Trigonal Ba2Zr2Hf3O12 from first principles

This crystal was modelled from Ba2Zr2Ti3O12 (R-3; itself made from La4Ti3O12 by substitution) by replacing Ti by Hf.

Structure relaxed by PBEsol in the program VASP. Also run on that structure: r2SCAN (VASP). Relaxed separately: the machine-learned potential PET-OMat-S.

Computing times, on virtual CPUs of a shared server
Method | k-points | One run
PBEsol (VASP) | 7×7×7 | 3.5 min on 16 CPUs
r2SCAN (VASP) | 7×7×7 | 8.1 min on 12 CPUs
PET-OMat-S | n/a | under 1 s on 1 CPU
One run is the wall time to compute the 19-atom cell from scratch, at fixed geometry with those k-points, plus any analysis of its bands, orbitals and charges, which differs between methods.

The crystal is trigonal (R-3). Its primitive cell in extended XYZ format, in Å:
19
Lattice="-2.7804 0 4.8158 -5.5608 0 0 2.7804 -9.8047 -1.6053" pbc="T T T"
O -4.045 -6.426 0.499
O -1.19 -6.426 1.063
O -3.106 -6.426 3.254
O -1.515 -3.379 2.711
O -4.371 -3.379 2.148
O -2.455 -3.379 -0.043
O -3.825 -1.18 0.053
O -1.959 -8.625 -0.076
O -4.647 -8.625 1.734
O -1.736 -8.625 3.157
O -3.602 -1.18 3.286
O -0.914 -1.18 1.477
Hf 0 0 0
Hf -2.78 -7.541 1.605
Hf -2.78 -2.263 1.605
Zr -5.561 -2.049 3.211
Zr 0 -7.756 0
Ba -5.561 -5.72 3.211
Ba 0 -4.085 0

Property | Method and value
Band gap (eV) | PBEsol gives 4.37, r2SCAN gives 4.94
Formation energy (eV/atom) | PBEsol gives −3.449
Volume per atom (Å³) | PBEsol gives 13.82, PET-OMat-S gives 14.44
Bulk modulus (GPa) | PET-OMat-S gives 122

In PBEsol the gap is nearly direct; the valence edge is mainly O p; the conduction edge is mainly Zr d and Hf d.

At 0 K, PET-OMat-S finds no imaginary vibration in a supercell of 76 atoms.